Relaxed structures: Ba2Sr4N3H3

Biaxial strain was applied to Ba2Sr4N3H3 in the (010) plane. Positive strain is tensile. Indices refer to the conventional cell of the ordered crystal (C2/m). The atoms and the rest of the lattice relaxed, so that the only stress is the imposed one.

Ba2Sr4N3H3 (C2/m), relaxed in r2SCAN+rVV10:
{"group": "C2/m", "cell": {"a": 6.508, "b": 11.332, "c": 6.604, "beta": 90.94}, "sites": [["Ba", "4i", 0.1647, 0.5, 0.7715], ["H", "2c", 0, 0, 0.5], ["H", "4h", 0, 0.3081, 0.5], ["N", "2a", 0, 0, 0], ["N", "4g", 0, 0.3284, 0], ["Sr", "8j", 0.1638, 0.1674, 0.7873]]}

Ba2Sr4N3H3 (C2/m), relaxed in HSE03:
{"group": "C2/m", "cell": {"a": 6.548, "b": 11.387, "c": 6.669, "beta": 91.07}, "sites": [["Ba", "4i", 0.165, 0.5, 0.7752], ["H", "2c", 0, 0, 0.5], ["H", "4h", 0, 0.309, 0.5], ["N", "2a", 0, 0, 0], ["N", "4g", 0, 0.3288, 0], ["Sr", "8j", 0.163, 0.1677, 0.7908]]}

Ba2Sr4N3H3 (C2/m), +0.5% biaxial strain in the (010) plane, relaxed in HSE06:
{"group": "C2/m", "cell": {"a": 6.579, "b": 11.359, "c": 6.705, "beta": 91.08}, "sites": [["Ba", "4i", 0.1649, 0.5, 0.7762], ["H", "2c", 0, 0, 0.5], ["H", "4h", 0, 0.3092, 0.5], ["N", "2a", 0, 0, 0], ["N", "4g", 0, 0.3289, 0], ["Sr", "8j", 0.1627, 0.1676, 0.792]]}

Ba2Sr4N3H3 (C2/m), +0.5% biaxial strain in the (010) plane, relaxed in PBEsol:
{"group": "C2/m", "cell": {"a": 6.503, "b": 11.229, "c": 6.572, "beta": 90.78}, "sites": [["Ba", "4i", 0.1652, 0.5, 0.7717], ["H", "2c", 0, 0, 0.5], ["H", "4h", 0, 0.3094, 0.5], ["N", "2a", 0, 0, 0], ["N", "4g", 0, 0.3288, 0], ["Sr", "8j", 0.1641, 0.1673, 0.7869]]}

Ba2Sr4N3H3 (C2/m), +0.5% biaxial strain in the (010) plane, relaxed in r2SCAN:
{"group": "C2/m", "cell": {"a": 6.578, "b": 11.368, "c": 6.69, "beta": 91.03}, "sites": [["Ba", "4i", 0.1649, 0.5, 0.7741], ["H", "2c", 0, 0, 0.5], ["H", "4h", 0, 0.3083, 0.5], ["N", "2a", 0, 0, 0], ["N", "4g", 0, 0.3284, 0], ["Sr", "8j", 0.1631, 0.1675, 0.7899]]}

Ba2Sr4N3H3 (C2/m), +0.5% biaxial strain in the (010) plane, relaxed in r2SCAN+rVV10:
{"group": "C2/m", "cell": {"a": 6.541, "b": 11.305, "c": 6.637, "beta": 90.94}, "sites": [["Ba", "4i", 0.1649, 0.5, 0.7722], ["H", "2c", 0, 0, 0.5], ["H", "4h", 0, 0.3082, 0.5], ["N", "2a", 0, 0, 0], ["N", "4g", 0, 0.3285, 0], ["Sr", "8j", 0.1637, 0.1674, 0.7881]]}

Ba2Sr4N3H3 (C2/m), +0.5% biaxial strain in the (010) plane, relaxed in HSE03:
{"group": "C2/m", "cell": {"a": 6.58, "b": 11.361, "c": 6.702, "beta": 91.08}, "sites": [["Ba", "4i", 0.165, 0.5, 0.7759], ["H", "2c", 0, 0, 0.5], ["H", "4h", 0, 0.3091, 0.5], ["N", "2a", 0, 0, 0], ["N", "4g", 0, 0.3289, 0], ["Sr", "8j", 0.1627, 0.1676, 0.7916]]}

Ba2Sr4N3H3 (C2/m), +1% biaxial strain in the (010) plane, relaxed in HSE06:
{"group": "C2/m", "cell": {"a": 6.612, "b": 11.334, "c": 6.738, "beta": 91.08}, "sites": [["Ba", "4i", 0.1649, 0.5, 0.7769], ["H", "2c", 0, 0, 0.5], ["H", "4h", 0, 0.3094, 0.5], ["N", "2a", 0, 0, 0], ["N", "4g", 0, 0.329, 0], ["Sr", "8j", 0.1623, 0.1676, 0.7929]]}

Ba2Sr4N3H3 (C2/m), +1% biaxial strain in the (010) plane, relaxed in PBEsol:
{"group": "C2/m", "cell": {"a": 6.536, "b": 11.203, "c": 6.605, "beta": 90.78}, "sites": [["Ba", "4i", 0.1653, 0.5, 0.7725], ["H", "2c", 0, 0, 0.5], ["H", "4h", 0, 0.3095, 0.5], ["N", "2a", 0, 0, 0], ["N", "4g", 0, 0.3289, 0], ["Sr", "8j", 0.1638, 0.1673, 0.7878]]}

Ba2Sr4N3H3 (C2/m), +1% biaxial strain in the (010) plane, relaxed in r2SCAN:
{"group": "C2/m", "cell": {"a": 6.611, "b": 11.342, "c": 6.723, "beta": 91.03}, "sites": [["Ba", "4i", 0.1649, 0.5, 0.7748], ["H", "2c", 0, 0, 0.5], ["H", "4h", 0, 0.3085, 0.5], ["N", "2a", 0, 0, 0], ["N", "4g", 0, 0.3285, 0], ["Sr", "8j", 0.1628, 0.1675, 0.7908]]}

Ba2Sr4N3H3 (C2/m), +1% biaxial strain in the (010) plane, relaxed in r2SCAN+rVV10:
{"group": "C2/m", "cell": {"a": 6.573, "b": 11.279, "c": 6.67, "beta": 90.94}, "sites": [["Ba", "4i", 0.165, 0.5, 0.773], ["H", "2c", 0, 0, 0.5], ["H", "4h", 0, 0.3083, 0.5], ["N", "2a", 0, 0, 0], ["N", "4g", 0, 0.3286, 0], ["Sr", "8j", 0.1634, 0.1673, 0.789]]}

Ba2Sr4N3H3 (C2/m), +1% biaxial strain in the (010) plane, relaxed in HSE03:
{"group": "C2/m", "cell": {"a": 6.613, "b": 11.337, "c": 6.735, "beta": 91.08}, "sites": [["Ba", "4i", 0.1649, 0.5, 0.7767], ["H", "2c", 0, 0, 0.5], ["H", "4h", 0, 0.3093, 0.5], ["N", "2a", 0, 0, 0], ["N", "4g", 0, 0.3289, 0], ["Sr", "8j", 0.1623, 0.1676, 0.7925]]}

Ba2Sr4N3H3 (C2/m), +1.5% biaxial strain in the (010) plane, relaxed in HSE06:
{"group": "C2/m", "cell": {"a": 6.644, "b": 11.311, "c": 6.772, "beta": 91.08}, "sites": [["Ba", "4i", 0.1647, 0.5, 0.7777], ["H", "2c", 0, 0, 0.5], ["H", "4h", 0, 0.3097, 0.5], ["N", "2a", 0, 0, 0], ["N", "4g", 0, 0.3291, 0], ["Sr", "8j", 0.1619, 0.1675, 0.7938]]}

Ba2Sr4N3H3 (C2/m), +1.5% biaxial strain in the (010) plane, relaxed in PBEsol:
{"group": "C2/m", "cell": {"a": 6.568, "b": 11.178, "c": 6.637, "beta": 90.78}, "sites": [["Ba", "4i", 0.1653, 0.5, 0.7733], ["H", "2c", 0, 0, 0.5], ["H", "4h", 0, 0.3096, 0.5], ["N", "2a", 0, 0, 0], ["N", "4g", 0, 0.329, 0], ["Sr", "8j", 0.1635, 0.1673, 0.7887]]}

Ba2Sr4N3H3 (C2/m), +1.5% biaxial strain in the (010) plane, relaxed in r2SCAN:
{"group": "C2/m", "cell": {"a": 6.643, "b": 11.318, "c": 6.756, "beta": 91.03}, "sites": [["Ba", "4i", 0.1649, 0.5, 0.7756], ["H", "2c", 0, 0, 0.5], ["H", "4h", 0, 0.3087, 0.5], ["N", "2a", 0, 0, 0], ["N", "4g", 0, 0.3286, 0], ["Sr", "8j", 0.1625, 0.1675, 0.7917]]}

Ba2Sr4N3H3 (C2/m), +1.5% biaxial strain in the (010) plane, relaxed in r2SCAN+rVV10:
{"group": "C2/m", "cell": {"a": 6.606, "b": 11.255, "c": 6.703, "beta": 90.94}, "sites": [["Ba", "4i", 0.165, 0.5, 0.7738], ["H", "2c", 0, 0, 0.5], ["H", "4h", 0, 0.3085, 0.5], ["N", "2a", 0, 0, 0], ["N", "4g", 0, 0.3287, 0], ["Sr", "8j", 0.1631, 0.1673, 0.7899]]}

Ba2Sr4N3H3 (C2/m), +1.5% biaxial strain in the (010) plane, relaxed in HSE03:
{"group": "C2/m", "cell": {"a": 6.646, "b": 11.314, "c": 6.768, "beta": 91.08}, "sites": [["Ba", "4i", 0.1647, 0.5, 0.7775], ["H", "2c", 0, 0, 0.5], ["H", "4h", 0, 0.3096, 0.5], ["N", "2a", 0, 0, 0], ["N", "4g", 0, 0.329, 0], ["Sr", "8j", 0.1619, 0.1675, 0.7934]]}

Ba2Sr4N3H3 (C2/m), +1.5% biaxial strain in the (010) plane, other dimensions held, relaxed in HSE06:
{"group": "C2/m", "cell": {"a": 6.644, "b": 11.384, "c": 6.772, "beta": 91.08}, "sites": [["Ba", "4i", 0.165, 0.5, 0.7782], ["H", "2c", 0, 0, 0.5], ["H", "4h", 0, 0.3096, 0.5], ["N", "2a", 0, 0, 0], ["N", "4g", 0, 0.3289, 0], ["Sr", "8j", 0.1621, 0.1677, 0.794]]}

Ba2Sr4N3H3 (C2/m), +1.5% biaxial strain in the (010) plane, other dimensions held, relaxed in PBEsol:
{"group": "C2/m", "cell": {"a": 6.568, "b": 11.257, "c": 6.637, "beta": 90.78}, "sites": [["Ba", "4i", 0.1655, 0.5, 0.7738], ["H", "2c", 0, 0, 0.5], ["H", "4h", 0, 0.3096, 0.5], ["N", "2a", 0, 0, 0], ["N", "4g", 0, 0.3288, 0], ["Sr", "8j", 0.1636, 0.1674, 0.789]]}

Ba2Sr4N3H3 (C2/m), +1.5% biaxial strain in the (010) plane, other dimensions held, relaxed in r2SCAN:
{"group": "C2/m", "cell": {"a": 6.643, "b": 11.394, "c": 6.756, "beta": 91.03}, "sites": [["Ba", "4i", 0.1651, 0.5, 0.7761], ["H", "2c", 0, 0, 0.5], ["H", "4h", 0, 0.3086, 0.5], ["N", "2a", 0, 0, 0], ["N", "4g", 0, 0.3284, 0], ["Sr", "8j", 0.1626, 0.1676, 0.7919]]}

Ba2Sr4N3H3 (C2/m), +1.5% biaxial strain in the (010) plane, other dimensions held, relaxed in r2SCAN+rVV10:
{"group": "C2/m", "cell": {"a": 6.606, "b": 11.332, "c": 6.703, "beta": 90.94}, "sites": [["Ba", "4i", 0.1651, 0.5, 0.7743], ["H", "2c", 0, 0, 0.5], ["H", "4h", 0, 0.3084, 0.5], ["N", "2a", 0, 0, 0], ["N", "4g", 0, 0.3285, 0], ["Sr", "8j", 0.1632, 0.1674, 0.7902]]}

Ba2Sr4N3H3 (C2/m), +1.5% biaxial strain in the (010) plane, other dimensions held, relaxed in HSE03:
{"group": "C2/m", "cell": {"a": 6.646, "b": 11.387, "c": 6.768, "beta": 91.08}, "sites": [["Ba", "4i", 0.165, 0.5, 0.7779], ["H", "2c", 0, 0, 0.5], ["H", "4h", 0, 0.3095, 0.5], ["N", "2a", 0, 0, 0], ["N", "4g", 0, 0.3288, 0], ["Sr", "8j", 0.1621, 0.1677, 0.7937]]}
